Relaxed structures from a DFT study of interstitial P in Sc2O3 (Ia-3)

They can include metastable forms and reference structures, such as a clean host or a free molecule. Learned potentials proposed many of the starting structures, and made any amorphous part.

A periodic cell (O96PSc64, charge -1), relaxed in r2SCAN:
161
Lattice="-9.8336 -9.8336 0 -9.8336 0 -9.8336 0 -9.8336 -9.8336" pbc="T T T"
O -11.308 -11.022 -18.873
O -13.828 -13.361 -18.373
O -16.028 -15.708 -18.25
Sc -12.597 -14.735 -17.198
Sc -12.002 -9.773 -17.218
Sc -14.76 -12.293 -16.857
Sc -9.837 -7.387 -16.848
O -8.561 -11.656 -16.167
O -10.967 -11.151 -16.179
O -13.522 -10.767 -16.16
O -8.526 -8.869 -16.169
O -16.046 -13.815 -16.135
O -15.695 -18.295 -16.03
O -13.816 -16.15 -16.031
O -18.276 -16.04 -15.671
O -13.362 -13.477 -15.698
O -11.196 -8.554 -15.689
Sc -9.724 -10.013 -14.888
Sc -12.246 -12 -14.786
Sc -14.738 -9.858 -14.751
Sc -14.71 -19.636 -14.739
Sc -12.329 -16.857 -14.736
Sc -14.756 -14.754 -14.748
Sc -17.213 -12.647 -14.75
Sc -7.386 -7.741 -14.739
Sc -9.834 -4.924 -14.75
Sc -9.841 -14.905 -14.481
O -13.348 -18.363 -13.778
O -16.163 -16.037 -13.805
O -13.344 -8.568 -13.81
O -11.335 -13.538 -13.633
O -8.372 -11.145 -13.644
O -15.689 -13.353 -13.462
O -13.782 -11.254 -13.475
O -8.905 -8.486 -13.488
O -10.766 -6.314 -13.465
O -10.864 -16.233 -13.361
O -18.38 -13.808 -13.354
O -11.077 -10.818 -13.424
O -13.504 -15.688 -13.334
O -6.201 -8.886 -13.336
O -8.525 -13.866 -13.182
Sc -14.776 -17.202 -12.622
Sc -9.836 -12.328 -12.603
Sc -16.863 -14.745 -12.29
Sc -12.603 -9.869 -12.321
Sc -7.734 -9.818 -12.257
Sc -2.826 -9.828 -12.284
Sc -11.938 -4.926 -12.3
Sc -12.01 -14.775 -12.199
Sc -9.832 -7.402 -11.968
Sc -9.82 -17.201 -11.898
Sc -14.731 -12.291 -11.949
Sc -4.917 -12.287 -11.912
O -11.153 -18.672 -11.266
O -8.524 -15.707 -11.176
O -13.489 -13.81 -11.179
O -18.746 -11.211 -11.18
O -16.022 -10.762 -11.243
O -6.223 -10.778 -11.208
O -11.113 -8.915 -11.232
O -8.554 -5.86 -11.238
O -8.921 -11.233 -11.062
O -13.794 -8.469 -11.124
O -4.003 -8.435 -11.113
O -5.869 -6.298 -11.102
O -10.778 -3.515 -11.148
O -10.779 -13.358 -11.048
O -16.148 -13.448 -10.786
O -13.341 -11.129 -10.776
O -3.565 -11.112 -10.774
O -8.456 -8.528 -10.751
O -11.227 -6.216 -10.787
O -11.209 -16.035 -10.697
O -6.293 -13.471 -10.726
Sc -9.858 -19.584 -9.923
Sc -17.2 -11.9 -9.882
Sc -12.336 -2.818 -9.868
Sc -7.36 -16.889 -9.795
Sc -9.821 -14.75 -9.801
Sc -12.289 -12.637 -9.798
Sc -7.385 -11.948 -9.815
Sc -14.746 -9.839 -9.817
Sc -9.832 -9.834 -9.815
Sc -4.947 -9.822 -9.828
Sc -12.288 -7.734 -9.837
Sc -2.49 -7.703 -9.828
Sc -7.399 -7.006 -9.825
Sc -14.735 -4.938 -9.801
Sc -9.848 -4.904 -9.85
Sc -4.948 -4.89 -9.803
O -8.43 -13.467 -8.865
O -11.228 -11.116 -8.871
O -16.137 -8.579 -8.869
O -6.345 -8.532 -8.887
O -13.334 -6.217 -8.872
O -3.549 -6.188 -8.892
O -8.449 -3.569 -8.941
O -8.517 -0.757 -8.671
O -0.972 -8.398 -8.562
O -8.879 -16.155 -8.522
O -13.809 -13.356 -8.519
O -15.701 -11.259 -8.523
O -5.864 -11.217 -8.536
O -10.769 -8.421 -8.536
O -8.914 -6.276 -8.533
O -11.171 -3.959 -8.541
O -11.119 -13.808 -8.397
O -8.547 -10.773 -8.414
O -13.454 -8.908 -8.438
O -3.682 -8.858 -8.447
O -6.224 -5.842 -8.427
Sc -9.878 -2.252 -8.049
Sc -9.829 -12.292 -7.704
Sc -14.754 -7.406 -7.709
Sc -4.944 -7.361 -7.721
Sc -7.722 -14.767 -7.357
Sc -11.925 -9.825 -7.363
Sc -7.031 -9.831 -7.362
Sc -7.742 -4.913 -7.36
Sc -2.811 -4.922 -7.361
Sc -16.901 -9.948 -7.32
Sc -9.845 -7.349 -7.002
Sc -4.897 -2.459 -6.989
O -13.411 -10.767 -6.301
O -8.553 -8.882 -6.307
O -1.29 -5.86 -6.304
O -6.214 -3.967 -6.275
O -8.897 -13.366 -6.194
O -10.75 -11.218 -6.187
O -5.855 -8.442 -6.2
O -3.973 -6.327 -6.198
O -11.114 -5.85 -6.232
P -9.297 -3.285 -6.057
O -6.329 -11.126 -5.847
O -11.235 -8.532 -5.843
O -8.442 -6.21 -5.827
O -3.52 -3.637 -5.835
O -6.139 -1.286 -5.759
Sc -12.288 -11.935 -4.906
Sc -9.839 -9.814 -4.908
Sc -7.361 -7.729 -4.913
Sc -2.434 -7.055 -4.918
Sc -4.91 -4.941 -4.905
Sc -7.252 -2.744 -4.79
O -8.444 -11.112 -4.001
O -6.3 -6.223 -3.955
O -1.397 -3.633 -3.989
O -8.891 -8.416 -3.627
O -5.784 -3.572 -3.569
O -3.968 -1.392 -3.611
O -11.128 -10.761 -3.516
O -6.196 -8.906 -3.527
O -3.618 -5.884 -3.517
Sc -9.839 -12.287 -2.829
Sc -4.899 -7.403 -2.801
Sc -7.721 -9.831 -2.483
Sc -6.982 -4.946 -2.399
O -3.63 -3.993 -1.391
O -5.827 -6.348 -1.252
O -8.422 -8.532 -0.975

A periodic cell (O96PSc64, charge +1), relaxed in r2SCAN:
161
Lattice="-9.8336 -9.8336 0 -9.8336 0 -9.8336 0 -9.8336 -9.8336" pbc="T T T"
Sc -14.784 -14.784 -19.653
P -18.874 -19.066 -19.098
O -11.318 -11.174 -18.664
O -13.866 -13.399 -18.338
O -16.032 -15.7 -18.239
Sc -12.644 -14.759 -17.167
Sc -11.97 -9.752 -17.197
Sc -9.794 -7.414 -16.905
Sc -14.74 -12.265 -16.834
O -16.019 -13.801 -16.143
O -13.448 -10.747 -16.129
O -8.51 -8.946 -16.078
O -15.676 -18.249 -16.038
O -13.794 -16.13 -16.021
O -10.749 -11.197 -16.045
O -18.254 -16.05 -15.699
O -13.341 -13.445 -15.674
O -11.19 -8.552 -15.616
Sc -17.174 -12.661 -14.781
Sc -4.951 -9.832 -14.779
Sc -9.825 -4.971 -14.789
Sc -12.284 -16.833 -14.738
Sc -14.737 -14.736 -14.743
Sc -9.819 -14.731 -14.735
Sc -12.265 -11.92 -14.75
Sc -14.725 -9.815 -14.747
Sc -9.816 -9.828 -14.721
Sc -7.385 -7.723 -14.733
O -13.408 -18.343 -13.873
O -16.139 -16.025 -13.814
O -11.212 -13.452 -13.806
O -8.414 -11.124 -13.773
O -13.351 -8.531 -13.797
O -15.67 -13.346 -13.46
O -13.788 -11.214 -13.463
O -10.75 -16.14 -13.445
O -18.339 -13.872 -13.407
O -6.208 -8.894 -13.359
O -8.884 -8.424 -13.429
O -10.769 -6.3 -13.443
O -13.452 -15.675 -13.345
O -8.535 -13.822 -13.333
O -11.103 -10.775 -13.334
Sc -14.782 -17.178 -12.656
Sc -9.817 -12.281 -12.62
Sc -2.961 -9.76 -12.39
Sc -16.834 -14.751 -12.293
Sc -11.938 -14.722 -12.28
Sc -12.613 -9.816 -12.287
Sc -7.714 -9.821 -12.27
Sc -11.947 -4.905 -12.294
Sc -14.701 -12.29 -11.955
Sc -9.87 -17.185 -11.95
Sc -4.921 -12.309 -11.938
Sc -9.82 -7.352 -11.926
O -11.238 -18.642 -11.323
O -8.539 -15.774 -11.2
O -13.45 -13.805 -11.211
O -18.656 -11.346 -11.231
O -15.991 -10.783 -11.238
O -6.173 -10.792 -11.23
O -11.102 -8.863 -11.208
O -4.065 -8.45 -11.151
O -8.543 -5.809 -11.21
O -10.763 -13.336 -11.109
O -8.881 -11.208 -11.097
O -13.777 -8.428 -11.108
O -5.863 -6.297 -11.117
O -10.792 -3.363 -11.09
O -11.236 -16.009 -10.773
O -16.125 -13.462 -10.783
O -6.318 -13.474 -10.76
O -13.314 -11.115 -10.777
O -3.382 -11.097 -10.777
O -8.434 -8.522 -10.756
O -11.219 -6.143 -10.758
Sc -17.14 -11.969 -9.878
Sc -9.838 -14.734 -9.819
Sc -12.278 -12.631 -9.811
Sc -7.37 -11.936 -9.816
Sc -14.695 -9.835 -9.83
Sc -9.82 -9.819 -9.813
Sc -4.938 -9.82 -9.818
Sc -12.261 -7.708 -9.817
Sc -2.536 -7.663 -9.838
Sc -7.383 -7.001 -9.82
Sc -9.819 -4.879 -9.824
Sc -4.92 -4.901 -9.819
Sc -12.407 -2.916 -9.757
Sc -7.363 -16.853 -9.731
O -8.442 -13.431 -8.89
O -11.218 -11.108 -8.858
O -16.021 -8.525 -8.903
O -6.348 -8.537 -8.881
O -13.34 -6.197 -8.881
O -3.58 -6.182 -8.892
O -8.442 -3.567 -8.872
O -8.471 -0.859 -8.565
O -8.9 -16.047 -8.526
O -13.808 -13.348 -8.534
O -15.679 -11.217 -8.548
O -5.851 -11.223 -8.532
O -10.748 -8.426 -8.518
O -8.914 -6.265 -8.534
O -11.12 -13.8 -8.427
O -8.543 -10.76 -8.414
O -13.412 -8.892 -8.426
O -3.727 -8.915 -8.438
O -1.293 -8.143 -8.38
O -6.228 -5.833 -8.432
O -11.127 -3.979 -8.409
Sc -9.831 -12.28 -7.704
Sc -14.697 -7.372 -7.717
Sc -4.949 -7.365 -7.713
Sc -9.865 -2.458 -7.711
Sc -7.726 -14.726 -7.369
Sc -16.8 -9.755 -7.371
Sc -7.031 -9.826 -7.352
Sc -7.729 -4.896 -7.357
Sc -2.798 -4.936 -7.367
Sc -11.924 -9.825 -7.347
Sc -9.823 -7.36 -7.003
Sc -4.916 -2.458 -7.024
O -13.459 -10.774 -6.303
O -8.554 -8.892 -6.263
O -1.279 -5.858 -6.3
O -11.113 -5.846 -6.286
O -6.204 -3.971 -6.291
O -8.89 -13.359 -6.205
O -5.869 -8.425 -6.187
O -3.975 -6.314 -6.195
O -8.901 -3.5 -6.193
O -10.774 -11.224 -6.137
O -6.32 -1.278 -5.869
O -6.29 -11.114 -5.842
O -11.217 -8.533 -5.815
O -8.427 -6.195 -5.839
O -3.517 -3.626 -5.842
Sc -12.308 -11.953 -4.901
Sc -9.839 -9.817 -4.881
Sc -7.369 -7.721 -4.893
Sc -2.435 -7.026 -4.913
Sc -4.915 -4.926 -4.911
Sc -7.365 -2.798 -4.895
O -8.436 -11.149 -4.035
O -6.301 -6.21 -3.954
O -1.383 -3.649 -3.995
O -8.873 -8.467 -3.555
O -5.847 -3.53 -3.607
O -4.009 -1.386 -3.642
O -6.187 -8.899 -3.521
O -3.62 -5.843 -3.504
O -11.102 -10.781 -3.349
Sc -9.766 -12.41 -2.939
Sc -4.902 -7.375 -2.785
Sc -7.663 -9.914 -2.525
Sc -7.029 -4.942 -2.435
O -3.649 -3.996 -1.367
O -5.86 -6.327 -1.258
O -8.28 -8.707 -0.871
Sc -0.793 -0.762 -0.797

A periodic cell (O96PSc64, charge +3), relaxed in r2SCAN:
161
Lattice="-9.8336 -9.8336 0 -9.8336 0 -9.8336 0 -9.8336 -9.8336" pbc="T T T"
O -11.248 -11.126 -18.766
O -13.827 -13.346 -18.369
O -16.048 -15.674 -18.263
Sc -11.988 -9.913 -17.292
Sc -12.661 -14.743 -17.203
Sc -14.788 -12.282 -16.864
Sc -9.782 -7.324 -16.871
O -10.819 -11.329 -16.153
O -8.432 -8.849 -16.248
O -16.046 -13.794 -16.131
O -13.477 -10.756 -16.143
O -15.651 -18.253 -16.043
O -13.823 -16.117 -16.029
O -18.274 -16.024 -15.673
O -13.364 -13.442 -15.679
O -10.975 -8.728 -15.415
Sc -9.235 -10.432 -15.348
Sc -9.86 -14.726 -14.755
Sc -12.343 -11.954 -14.803
Sc -7.293 -7.68 -14.83
Sc -12.317 -16.839 -14.73
Sc -14.762 -14.728 -14.735
Sc -17.224 -12.613 -14.731
Sc -4.94 -9.838 -14.724
O -13.463 -8.506 -13.874
O -13.413 -18.366 -13.795
O -16.157 -16.017 -13.818
O -11.208 -13.339 -13.767
O -8.337 -11.236 -13.764
P -10.752 -8.914 -13.832
O -9.167 -8.692 -13.65
O -10.936 -10.497 -13.61
O -15.687 -13.325 -13.453
O -10.789 -16.086 -13.449
O -13.719 -11.197 -13.443
O -6.327 -8.851 -13.376
O -10.71 -6.203 -13.422
O -13.48 -15.668 -13.333
O -8.541 -13.85 -13.336
O -18.387 -13.78 -13.344
Sc -14.772 -17.184 -12.627
Sc -9.753 -12.375 -12.596
Sc -16.872 -14.721 -12.286
Sc -11.957 -14.728 -12.266
Sc -2.827 -9.813 -12.267
Sc -11.934 -4.858 -12.279
Sc -7.712 -9.886 -12.241
Sc -12.732 -9.741 -12.23
Sc -9.853 -17.184 -11.923
Sc -14.739 -12.283 -11.939
Sc -4.923 -12.286 -11.923
Sc -9.928 -7.313 -11.852
O -11.134 -18.71 -11.17
O -8.555 -15.678 -11.199
O -13.464 -13.79 -11.204
O -16.037 -10.764 -11.23
O -6.225 -10.761 -11.219
O -8.57 -5.855 -11.237
O -10.765 -13.343 -11.1
O -18.738 -11.209 -11.071
O -8.911 -11.227 -11.106
O -11.162 -8.957 -11.12
O -13.825 -8.421 -11.134
O -3.999 -8.417 -11.104
O -5.877 -6.287 -11.12
O -10.777 -3.516 -11.113
O -8.471 -8.527 -10.865
O -11.25 -16.02 -10.751
O -6.32 -13.452 -10.758
O -16.144 -13.444 -10.769
O -13.346 -11.097 -10.771
O -3.55 -11.111 -10.761
O -11.246 -6.217 -10.758
Sc -9.829 -19.641 -9.81
Sc -7.38 -16.84 -9.827
Sc -9.849 -14.739 -9.811
Sc -4.928 -14.739 -9.822
Sc -12.298 -12.628 -9.803
Sc -17.198 -11.941 -9.839
Sc -7.385 -11.948 -9.796
Sc -14.742 -9.834 -9.844
Sc -9.846 -9.836 -9.785
Sc -4.939 -9.818 -9.822
Sc -12.304 -7.734 -9.775
Sc -2.484 -7.709 -9.812
Sc -7.384 -7.022 -9.845
Sc -9.833 -4.928 -9.842
Sc -4.924 -4.91 -9.827
Sc -12.329 -2.815 -9.849
O -8.453 -13.456 -8.878
O -11.24 -11.114 -8.862
O -16.107 -8.521 -8.932
O -6.342 -8.536 -8.897
O -13.362 -6.194 -8.887
O -3.547 -6.203 -8.873
O -8.439 -3.65 -8.92
O -15.664 -11.228 -8.566
O -8.905 -16.137 -8.525
O -13.816 -13.357 -8.527
O -5.873 -11.214 -8.538
O -10.778 -8.429 -8.509
O -8.902 -6.314 -8.546
O -11.147 -4.015 -8.477
O -11.132 -13.814 -8.409
O -8.558 -10.771 -8.418
O -13.471 -8.89 -8.433
O -3.651 -8.902 -8.427
O -0.983 -8.459 -8.424
O -6.223 -5.852 -8.44
O -8.556 -0.948 -8.335
Sc -9.858 -2.552 -7.841
Sc -9.853 -12.277 -7.696
Sc -4.947 -7.369 -7.712
Sc -14.734 -7.338 -7.732
Sc -16.743 -9.809 -7.469
Sc -7.72 -14.714 -7.366
Sc -7.054 -9.814 -7.361
Sc -7.726 -4.923 -7.386
Sc -2.812 -4.928 -7.366
Sc -11.96 -9.82 -7.34
Sc -9.853 -7.354 -7.004
Sc -4.911 -2.469 -7.024
O -13.513 -10.762 -6.292
O -8.571 -8.867 -6.291
O -1.307 -5.947 -6.28
O -11.139 -5.819 -6.291
O -6.185 -4.003 -6.311
O -8.897 -13.335 -6.192
O -10.8 -11.208 -6.179
O -5.887 -8.427 -6.197
O -3.979 -6.321 -6.18
O -8.885 -3.416 -6.193
O -6.333 -11.108 -5.853
O -6.417 -1.277 -5.864
O -11.253 -8.519 -5.829
O -8.458 -6.154 -5.845
O -3.52 -3.629 -5.848
Sc -9.832 -14.701 -4.904
Sc -12.313 -11.921 -4.897
Sc -9.857 -9.81 -4.893
Sc -4.966 -9.821 -4.919
Sc -7.41 -7.707 -4.904
Sc -4.906 -4.925 -4.917
Sc -7.281 -2.924 -4.892
Sc -2.52 -6.935 -4.823
O -6.317 -6.197 -3.972
O -1.404 -3.591 -3.972
O -8.459 -11.096 -3.95
O -8.921 -8.414 -3.603
O -5.818 -3.56 -3.604
O -4.014 -1.373 -3.611
O -11.147 -10.745 -3.496
O -6.242 -8.889 -3.513
O -3.616 -5.842 -3.503
Sc -9.846 -12.257 -2.79
Sc -4.974 -7.363 -2.816
Sc -7.746 -9.814 -2.438
Sc -7.018 -4.933 -2.421
O -3.639 -3.97 -1.389
O -5.862 -6.305 -1.277
O -8.46 -8.528 -0.903

A periodic cell (O96PSc64, charge +5), relaxed in r2SCAN:
161
Lattice="-9.8336 -9.8336 0 -9.8336 0 -9.8336 0 -9.8336 -9.8336" pbc="T T T"
O -11.184 -11.17 -18.679
O -13.797 -13.384 -18.378
O -16.056 -15.708 -18.288
O -10.167 -8.873 -18.081
Sc -12.649 -14.808 -17.212
Sc -12.091 -9.833 -17.21
P -9.343 -9.834 -17.21
Sc -14.746 -12.336 -16.875
Sc -9.867 -7.087 -16.782
O -10.167 -10.794 -16.338
O -8.467 -8.994 -16.284
O -16.017 -13.82 -16.155
O -13.312 -10.852 -16.095
O -15.63 -18.249 -16.017
O -13.796 -16.161 -16.044
O -18.267 -16.081 -15.683
O -13.352 -13.497 -15.692
O -11.183 -8.497 -15.739
Sc -12.259 -16.871 -14.757
Sc -14.73 -14.766 -14.76
Sc -19.638 -14.699 -14.692
Sc -17.17 -12.628 -14.75
Sc -7.258 -7.678 -14.698
Sc -12.472 -12.064 -14.577
Sc -9.923 -9.699 -14.445
O -13.322 -18.381 -13.792
O -16.129 -16.034 -13.816
O -11.222 -13.471 -13.812
O -8.488 -11.056 -13.832
O -13.322 -8.547 -13.831
O -10.758 -16.149 -13.452
O -15.653 -13.373 -13.463
O -8.826 -8.367 -13.484
O -10.755 -6.315 -13.465
O -13.445 -15.69 -13.362
O -8.54 -13.791 -13.359
O -13.859 -11.227 -13.435
O -11.181 -10.817 -13.433
O -6.174 -8.883 -13.357
O -18.338 -13.81 -13.347
Sc -14.731 -17.186 -12.656
Sc -9.807 -12.315 -12.636
Sc -16.824 -14.751 -12.292
Sc -11.934 -14.75 -12.292
Sc -2.813 -9.863 -12.311
Sc -12.646 -9.805 -12.274
Sc -7.669 -9.838 -12.261
Sc -11.931 -4.917 -12.292
Sc -9.807 -17.186 -11.949
Sc -14.731 -12.315 -11.929
Sc -4.905 -12.317 -11.941
Sc -9.806 -7.348 -11.928
O -11.081 -8.909 -11.282
O -11.182 -18.683 -11.152
O -8.539 -15.712 -11.224
O -13.446 -13.812 -11.223
O -16.007 -10.784 -11.227
O -6.169 -10.772 -11.222
O -4.025 -8.442 -11.151
O -8.503 -5.859 -11.236
O -10.758 -13.351 -11.131
O -18.66 -11.301 -11.101
O -8.858 -11.235 -11.137
O -13.776 -8.43 -11.14
O -5.817 -6.295 -11.121
O -10.754 -3.518 -11.12
O -11.222 -16.03 -10.772
O -16.128 -13.467 -10.768
O -6.298 -13.469 -10.776
O -13.322 -11.12 -10.794
O -3.489 -11.121 -10.754
O -8.401 -8.549 -10.788
O -11.197 -6.213 -10.785
Sc -2.639 -7.603 -10.009
Sc -17.092 -11.99 -9.886
Sc -14.677 -9.82 -9.891
Sc -9.804 -4.969 -9.892
Sc -12.314 -2.847 -9.857
Sc -7.377 -16.88 -9.842
Sc -14.73 -14.735 -9.825
Sc -9.822 -14.714 -9.846
Sc -12.26 -12.629 -9.827
Sc -7.357 -11.951 -9.827
Sc -4.921 -9.863 -9.845
Sc -9.805 -9.844 -9.834
Sc -12.255 -7.73 -9.836
Sc -7.336 -7.04 -9.835
O -8.417 -13.468 -8.891
O -11.196 -11.119 -8.892
O -16.088 -8.548 -8.925
O -6.241 -8.544 -8.886
O -13.347 -6.218 -8.919
O -3.519 -6.17 -8.893
O -8.434 -3.587 -8.901
O -15.63 -11.251 -8.567
O -10.749 -8.438 -8.566
O -8.858 -6.302 -8.559
O -8.954 -16.148 -8.544
O -13.798 -13.341 -8.54
O -5.806 -11.224 -8.541
O -3.478 -8.814 -8.492
O -11.134 -4.083 -8.483
O -11.104 -13.808 -8.443
O -8.512 -10.776 -8.446
O -13.446 -8.904 -8.449
O -6.183 -5.846 -8.429
O -8.466 -0.84 -8.301
Sc -14.699 -7.337 -7.763
Sc -9.868 -2.748 -7.803
Sc -9.812 -12.282 -7.711
Sc -4.912 -7.331 -7.709
Sc -7.695 -14.719 -7.392
Sc -16.432 -9.834 -7.375
Sc -11.916 -9.833 -7.375
Sc -7.002 -9.834 -7.375
Sc -7.694 -4.949 -7.36
Sc -2.815 -4.859 -7.373
Sc -9.811 -7.385 -7.039
Sc -4.865 -2.497 -6.988
O -13.446 -10.764 -6.301
O -8.511 -8.893 -6.304
O -11.103 -5.857 -6.309
O -1.299 -5.75 -6.27
O -6.222 -3.959 -6.296
O -8.858 -13.367 -6.192
O -10.748 -11.228 -6.184
O -5.804 -8.444 -6.209
O -3.962 -6.283 -6.208
O -8.954 -3.52 -6.207
O -6.241 -11.123 -5.864
O -11.195 -8.547 -5.859
O -8.416 -6.2 -5.859
O -3.513 -3.616 -5.833
O -6.256 -1.286 -5.826
Sc -12.255 -11.937 -4.915
Sc -9.805 -9.824 -4.917
Sc -4.92 -9.805 -4.906
Sc -7.357 -7.717 -4.923
Sc -2.48 -6.987 -4.895
Sc -9.821 -4.954 -4.904
Sc -4.926 -4.905 -4.904
Sc -7.378 -2.788 -4.909
Sc -4.844 -0.014 -4.86
O -8.402 -11.12 -3.963
O -6.298 -6.199 -3.974
O -1.363 -3.621 -3.967
O -8.859 -8.433 -3.614
O -5.866 -3.503 -3.628
O -3.943 -1.405 -3.611
O -11.081 -10.758 -3.468
O -6.17 -8.895 -3.529
O -3.621 -5.844 -3.522
Sc -9.806 -12.32 -2.824
Sc -4.905 -7.351 -2.81
Sc -7.669 -9.83 -2.49
Sc -7.023 -4.917 -2.458
O -3.622 -3.991 -1.396
O -5.864 -6.331 -1.289
O -8.487 -8.612 -0.919
Sc -9.924 -9.969 -0.308
Sc -4.926 -4.929 -0.013

A periodic cell (O96PSc64, charge -2, atomic moments summing to 0.8 μB), relaxed in r2SCAN:
161
Lattice="-9.8336 -9.8336 0 -9.8336 0 -9.8336 0 -9.8336 -9.8336" pbc="T T T"
O -11.301 -11.014 -18.873
O -13.822 -13.361 -18.38
O -16.026 -15.703 -18.256
Sc -12.58 -14.745 -17.199
Sc -12.003 -9.752 -17.229
Sc -14.747 -12.293 -16.866
Sc -9.84 -7.368 -16.858
O -8.49 -11.472 -16.203
O -10.98 -11.107 -16.193
O -13.522 -10.766 -16.175
O -8.525 -8.805 -16.185
O -16.041 -13.81 -16.145
O -15.695 -18.31 -16.036
O -13.836 -16.149 -16.039
O -18.271 -16.015 -15.676
O -13.353 -13.479 -15.707
O -11.199 -8.529 -15.711
Sc -9.678 -10.045 -14.937
Sc -12.326 -16.866 -14.753
Sc -14.749 -14.753 -14.759
Sc -17.205 -12.645 -14.759
Sc -12.21 -12.009 -14.802
Sc -14.723 -9.866 -14.759
Sc -7.382 -7.727 -14.751
Sc -9.767 -14.959 -14.468
O -13.347 -18.366 -13.781
O -16.163 -16.029 -13.811
O -13.335 -8.568 -13.818
O -11.329 -13.546 -13.632
O -8.358 -11.13 -13.63
O -15.686 -13.347 -13.47
O -13.767 -11.259 -13.487
O -8.884 -8.468 -13.491
O -10.762 -6.308 -13.472
O -10.901 -16.272 -13.365
O -18.376 -13.805 -13.362
O -11.064 -10.817 -13.442
O -13.513 -15.683 -13.344
O -6.194 -8.88 -13.343
O -8.503 -13.856 -13.168
Sc -14.774 -17.198 -12.632
Sc -9.828 -12.334 -12.625
Sc -16.859 -14.742 -12.296
Sc -12.589 -9.874 -12.335
Sc -7.728 -9.806 -12.264
Sc -2.825 -9.828 -12.292
Sc -11.937 -4.923 -12.304
Sc -12.008 -14.781 -12.219
Sc -14.72 -12.289 -11.957
Sc -9.823 -7.397 -11.977
Sc -9.822 -17.201 -11.911
Sc -4.916 -12.289 -11.928
O -11.156 -18.669 -11.278
O -16.014 -10.762 -11.252
O -8.52 -15.708 -11.192
O -13.486 -13.813 -11.185
O -18.742 -11.208 -11.2
O -6.218 -10.775 -11.215
O -11.106 -8.913 -11.243
O -8.551 -5.851 -11.243
O -10.776 -3.51 -11.158
O -10.773 -13.355 -11.056
O -8.919 -11.23 -11.067
O -13.785 -8.472 -11.132
O -4.004 -8.432 -11.122
O -5.867 -6.295 -11.109
O -16.142 -13.445 -10.797
O -13.331 -11.131 -10.786
O -3.563 -11.109 -10.779
O -8.456 -8.521 -10.751
O -11.226 -6.214 -10.794
O -11.204 -16.031 -10.703
O -6.284 -13.468 -10.729
Sc -9.865 -19.586 -9.938
Sc -17.198 -11.895 -9.892
Sc -12.319 -2.808 -9.86
Sc -7.353 -16.891 -9.804
Sc -9.815 -14.749 -9.818
Sc -12.284 -12.641 -9.812
Sc -7.381 -11.944 -9.83
Sc -14.75 -9.838 -9.814
Sc -9.827 -9.835 -9.828
Sc -4.944 -9.819 -9.839
Sc -12.284 -7.735 -9.845
Sc -2.489 -7.696 -9.841
Sc -7.402 -6.995 -9.825
Sc -14.726 -4.937 -9.804
Sc -9.848 -4.889 -9.845
Sc -4.952 -4.885 -9.807
O -8.445 -3.559 -8.956
O -8.426 -13.463 -8.876
O -11.221 -11.12 -8.881
O -16.121 -8.567 -8.899
O -6.349 -8.53 -8.894
O -13.332 -6.222 -8.879
O -3.55 -6.183 -8.9
O -8.502 -0.732 -8.72
O -0.972 -8.383 -8.579
O -8.874 -16.145 -8.533
O -13.802 -13.355 -8.527
O -15.7 -11.264 -8.524
O -5.86 -11.217 -8.544
O -3.689 -8.847 -8.461
O -10.764 -8.429 -8.546
O -8.921 -6.273 -8.54
O -11.165 -3.953 -8.54
O -11.115 -13.811 -8.406
O -8.542 -10.773 -8.423
O -13.446 -8.912 -8.444
O -6.23 -5.837 -8.434
Sc -9.834 -2.211 -8.003
Sc -9.824 -12.294 -7.718
Sc -14.762 -7.417 -7.717
Sc -4.95 -7.351 -7.729
Sc -7.717 -14.761 -7.368
Sc -11.917 -9.833 -7.372
Sc -7.023 -9.836 -7.371
Sc -7.769 -4.887 -7.35
Sc -2.812 -4.918 -7.367
Sc -7.113 -0.174 -7.275
Sc -9.842 -7.361 -7.014
Sc -4.894 -2.461 -6.99
O -13.396 -10.77 -6.31
O -8.543 -8.902 -6.314
O -11.136 -5.922 -6.263
O -1.29 -5.839 -6.305
O -6.213 -3.976 -6.291
O -8.891 -13.356 -6.203
O -10.741 -11.23 -6.196
O -5.842 -8.451 -6.21
O -3.972 -6.325 -6.206
P -9.372 -3.362 -6.05
O -6.321 -11.127 -5.854
O -11.23 -8.559 -5.847
O -8.418 -6.248 -5.832
O -3.515 -3.638 -5.84
O -6.094 -1.308 -5.739
Sc -9.83 -14.75 -4.922
Sc -12.283 -11.935 -4.914
Sc -14.702 -9.801 -4.914
Sc -9.832 -9.82 -4.918
Sc -7.345 -7.748 -4.923
Sc -2.431 -7.05 -4.926
Sc -4.922 -4.931 -4.91
Sc -7.31 -2.725 -4.838
O -8.435 -11.113 -4.011
O -6.295 -6.232 -3.961
O -1.394 -3.631 -3.993
O -8.882 -8.418 -3.639
O -5.786 -3.57 -3.582
O -3.953 -1.394 -3.615
O -11.121 -10.76 -3.523
O -6.183 -8.915 -3.532
O -3.616 -5.882 -3.521
Sc -9.834 -12.285 -2.838
Sc -4.892 -7.404 -2.806
Sc -7.716 -9.83 -2.49
Sc -6.966 -4.936 -2.409
O -3.624 -3.988 -1.395
O -5.817 -6.346 -1.259
O -8.422 -8.53 -0.991
